Relaxed structures: Ti4CdSiC2

In Ti4CdSiC2, every Cd atom was replaced by Al, Zn, Ga or Sn. Each began in the structure of Ti4CdSiC2, and the atoms and the lattice relaxed within its symmetry.

Ti4AlSiC2 (P-6m2), relaxed in PBEsol:
{"group": "P-6m2", "cell": {"a": 3.029, "c": 13.191}, "sites": [["Al", "1e", "2/3", "1/3", 0], ["C", "2h", "1/3", "2/3", 0.2578], ["Si", "1b", 0, 0, 0.5], ["Ti", "2g", 0, 0, 0.1717], ["Ti", "2i", "2/3", "1/3", 0.3464]]}

Ti4AlSiC2 (P-6m2), relaxed in r2SCAN+SOC:
{"group": "P-6m2", "cell": {"a": 3.051, "c": 13.255}, "sites": [["Al", "1e", "2/3", "1/3", 0], ["C", "2h", "1/3", "2/3", 0.2578], ["Si", "1b", 0, 0, 0.5], ["Ti", "2g", 0, 0, 0.1716], ["Ti", "2i", "2/3", "1/3", 0.3465]]}

Ti4ZnSiC2 (P-6m2), relaxed in r2SCAN:
{"group": "P-6m2", "cell": {"a": 3.048, "c": 13.198}, "sites": [["C", "2h", "1/3", "2/3", 0.256], ["Si", "1b", 0, 0, 0.5], ["Ti", "2g", 0, 0, 0.1698], ["Ti", "2i", "2/3", "1/3", 0.3457], ["Zn", "1e", "2/3", "1/3", 0]]}

Ti4ZnSiC2 (P-6m2), relaxed in PBEsol:
{"group": "P-6m2", "cell": {"a": 3.023, "c": 13.133}, "sites": [["C", "2h", "1/3", "2/3", 0.2559], ["Si", "1b", 0, 0, 0.5], ["Ti", "2g", 0, 0, 0.1697], ["Ti", "2i", "2/3", "1/3", 0.3454], ["Zn", "1e", "2/3", "1/3", 0]]}

Ti4ZnSiC2 (P-6m2), relaxed in r2SCAN+SOC:
{"group": "P-6m2", "cell": {"a": 3.048, "c": 13.198}, "sites": [["C", "2h", "1/3", "2/3", 0.256], ["Si", "1b", 0, 0, 0.5], ["Ti", "2g", 0, 0, 0.1698], ["Ti", "2i", "2/3", "1/3", 0.3457], ["Zn", "1e", "2/3", "1/3", 0]]}

Ti4GaSiC2 (P-6m2), relaxed in PBEsol:
{"group": "P-6m2", "cell": {"a": 3.034, "c": 13.005}, "sites": [["C", "2h", "1/3", "2/3", 0.2544], ["Ga", "1e", "2/3", "1/3", 0], ["Si", "1b", 0, 0, 0.5], ["Ti", "2g", 0, 0, 0.1676], ["Ti", "2i", "2/3", "1/3", 0.3445]]}

Ti4GaSiC2 (P-6m2), relaxed in r2SCAN+SOC:
{"group": "P-6m2", "cell": {"a": 3.059, "c": 13.061}, "sites": [["C", "2h", "1/3", "2/3", 0.2544], ["Ga", "1e", "2/3", "1/3", 0], ["Si", "1b", 0, 0, 0.5], ["Ti", "2g", 0, 0, 0.1676], ["Ti", "2i", "2/3", "1/3", 0.3447]]}

Ti4SnSiC2 (P-6m2), relaxed in PBEsol:
{"group": "P-6m2", "cell": {"a": 3.083, "c": 13.176}, "sites": [["C", "2h", "1/3", "2/3", 0.261], ["Si", "1b", 0, 0, 0.5], ["Sn", "1e", "2/3", "1/3", 0], ["Ti", "2g", 0, 0, 0.1762], ["Ti", "2i", "2/3", "1/3", 0.3491]]}

Ti4SnSiC2 (P-6m2), relaxed in r2SCAN+SOC:
{"group": "P-6m2", "cell": {"a": 3.111, "c": 13.237}, "sites": [["C", "2h", "1/3", "2/3", 0.2611], ["Si", "1b", 0, 0, 0.5], ["Sn", "1e", "2/3", "1/3", 0], ["Ti", "2g", 0, 0, 0.1766], ["Ti", "2i", "2/3", "1/3", 0.3494]]}

Ti4GaSiC2 (P-6m2), held on the lattice of Ti4CdSiC2, relaxed in r2SCAN:
{"group": "P-6m2", "cell": {"a": 3.07, "c": 13.602}, "sites": [["C", "2h", "1/3", "2/3", 0.2555], ["Ga", "1e", "2/3", "1/3", 0], ["Si", "1b", 0, 0, 0.5], ["Ti", "2g", 0, 0, 0.1709], ["Ti", "2i", "2/3", "1/3", 0.3438]]}

Ti4GaSiC2 (P-6m2), held on the lattice of Ti4CdSiC2, relaxed in PBEsol:
{"group": "P-6m2", "cell": {"a": 3.044, "c": 13.511}, "sites": [["C", "2h", "1/3", "2/3", 0.2556], ["Ga", "1e", "2/3", "1/3", 0], ["Si", "1b", 0, 0, 0.5], ["Ti", "2g", 0, 0, 0.1708], ["Ti", "2i", "2/3", "1/3", 0.3438]]}

Ti4GaSiC2 (P-6m2), held on the lattice of Ti4CdSiC2, relaxed in r2SCAN+SOC:
{"group": "P-6m2", "cell": {"a": 3.07, "c": 13.6}, "sites": [["C", "2h", "1/3", "2/3", 0.2555], ["Ga", "1e", "2/3", "1/3", 0], ["Si", "1b", 0, 0, 0.5], ["Ti", "2g", 0, 0, 0.1709], ["Ti", "2i", "2/3", "1/3", 0.3438]]}
